Relaxed structures: Zn2NCl

Sheets with different numbers of (0001) layers were taken from layered Zn2NCl, stacked as in the bulk. Indices refer to the conventional cell of the ordered crystal (R3m). Each sheet stands free in vacuum, and its atoms and in-plane lattice relaxed.

A sheet of Zn2NCl (R3m), 2 layers, relaxed in PBE+D3(BJ):
8
Lattice="3.4418 0 0 -1.7209 2.9807 0 0 0 23.6542" pbc="T T F"
Cl 1.721 0.994 6.833
Zn 0 0 8.216
N 0 0 10.108
Zn 0 1.987 10.337
Cl 0 1.987 13.325
Zn 1.721 0.994 14.712
N 1.721 0.994 16.605
Zn 0 0 16.816
